Relaxed structures: NbN

In NbN, one N atom in 18 was replaced by H or F. All runs used one cell of 36 atoms, in which the atoms and the lattice relaxed.

H substituting for N in NbN (P63/mmc), 1 in 18, relaxed in r2SCAN:
{"group": "R-3m", "cell": {"a": 8.939, "c": 16.616}, "sites": [["H", "3a", 0, 0, 0], ["N", "3b", 0, 0, 0.5], ["N", "6c", 0, 0, 0.1643], ["N", "6c", 0, 0, 0.3323], ["N", "18f", 0, 0.3371, 0], ["N", "18g", 0, 0.3344, 0.5], ["Nb", "18h", 0.1071, 0.5536, 0.7472], ["Nb", "18h", 0.1109, 0.5554, 0.0835], ["Nb", "18h", 0.111, 0.222, 0.7508]]}

H substituting for N in NbN (P63/mmc), 1 in 18, relaxed in PBEsol:
{"group": "R-3m", "cell": {"a": 8.906, "c": 16.394}, "sites": [["H", "3a", 0, 0, 0], ["N", "3b", 0, 0, 0.5], ["N", "6c", 0, 0, 0.164], ["N", "6c", 0, 0, 0.3322], ["N", "18f", 0, 0.3368, 0], ["N", "18g", 0, 0.3343, 0.5], ["Nb", "18h", 0.1072, 0.5536, 0.7473], ["Nb", "18h", 0.111, 0.222, 0.7508], ["Nb", "18h", 0.1111, 0.5555, 0.0835]]}

H substituting for N in NbN (P63/mmc), 1 in 18, relaxed in r2SCAN+D3(BJ)+SOC:
{"group": "R-3m", "cell": {"a": 8.906, "c": 16.551}, "sites": [["H", "3a", 0, 0, 0], ["N", "3b", 0, 0, 0.5], ["N", "6c", 0, 0, 0.1642], ["N", "6c", 0, 0, 0.3323], ["N", "18f", 0, 0.3371, 0], ["N", "18g", 0, 0.3344, 0.5], ["Nb", "18h", 0.1074, 0.5537, 0.7472], ["Nb", "18h", 0.1109, 0.5554, 0.0835], ["Nb", "18h", 0.111, 0.222, 0.7508]]}

H substituting for N in NbN (P63/mmc), 1 in 18, relaxed in HSE06:
{"group": "R-3m", "cell": {"a": 8.884, "c": 16.495}, "sites": [["H", "3a", 0, 0, 0], ["N", "3b", 0, 0, 0.5], ["N", "6c", 0, 0, 0.1644], ["N", "6c", 0, 0, 0.3323], ["N", "18f", 0, 0.3371, 0], ["N", "18g", 0, 0.3343, 0.5], ["Nb", "18h", 0.1066, 0.5533, 0.7474], ["Nb", "18h", 0.1107, 0.5554, 0.0835], ["Nb", "18h", 0.111, 0.222, 0.7507]]}

F substituting for N in NbN (P63/mmc), 1 in 18, relaxed in r2SCAN:
{"group": "R-3m", "cell": {"a": 8.924, "c": 16.886}, "sites": [["F", "3a", 0, 0, 0], ["N", "3b", 0, 0, 0.5], ["N", "6c", 0, 0, 0.1665], ["N", "6c", 0, 0, 0.3328], ["N", "18f", 0, 0.3302, 0], ["N", "18g", 0, 0.3323, 0.5], ["Nb", "18h", 0.1016, 0.5508, 0.754], ["Nb", "18h", 0.1105, 0.5553, 0.4163], ["Nb", "18h", 0.111, 0.5555, 0.0825]]}

F substituting for N in NbN (P63/mmc), 1 in 18, relaxed in PBEsol:
{"group": "R-3m", "cell": {"a": 8.902, "c": 16.627}, "sites": [["F", "3a", 0, 0, 0], ["N", "3b", 0, 0, 0.5], ["N", "6c", 0, 0, 0.1659], ["N", "6c", 0, 0, 0.3328], ["N", "18f", 0, 0.3304, 0], ["N", "18g", 0, 0.3322, 0.5], ["Nb", "18h", 0.101, 0.5505, 0.7542], ["Nb", "18h", 0.1106, 0.5553, 0.4165], ["Nb", "18h", 0.1109, 0.5554, 0.0824]]}

F substituting for N in NbN (P63/mmc), 1 in 18, relaxed in r2SCAN+D3(BJ)+SOC:
{"group": "R-3m", "cell": {"a": 8.891, "c": 16.819}, "sites": [["F", "3a", 0, 0, 0], ["N", "3b", 0, 0, 0.5], ["N", "6c", 0, 0, 0.1664], ["N", "6c", 0, 0, 0.3329], ["N", "18f", 0, 0.3303, 0], ["N", "18g", 0, 0.3324, 0.5], ["Nb", "18h", 0.1019, 0.5509, 0.7539], ["Nb", "18h", 0.1106, 0.5553, 0.4163], ["Nb", "18h", 0.111, 0.5555, 0.0825]]}

F substituting for N in NbN (P63/mmc), 1 in 18, relaxed in HSE06:
{"group": "R-3m", "cell": {"a": 8.869, "c": 16.756}, "sites": [["F", "3a", 0, 0, 0], ["N", "3b", 0, 0, 0.5], ["N", "6c", 0, 0, 0.1664], ["N", "6c", 0, 0, 0.3328], ["N", "18f", 0, 0.3305, 0], ["N", "18g", 0, 0.3324, 0.5], ["Nb", "18h", 0.1015, 0.5508, 0.7539], ["Nb", "18h", 0.1106, 0.5553, 0.4163], ["Nb", "18h", 0.1109, 0.5554, 0.0826]]}
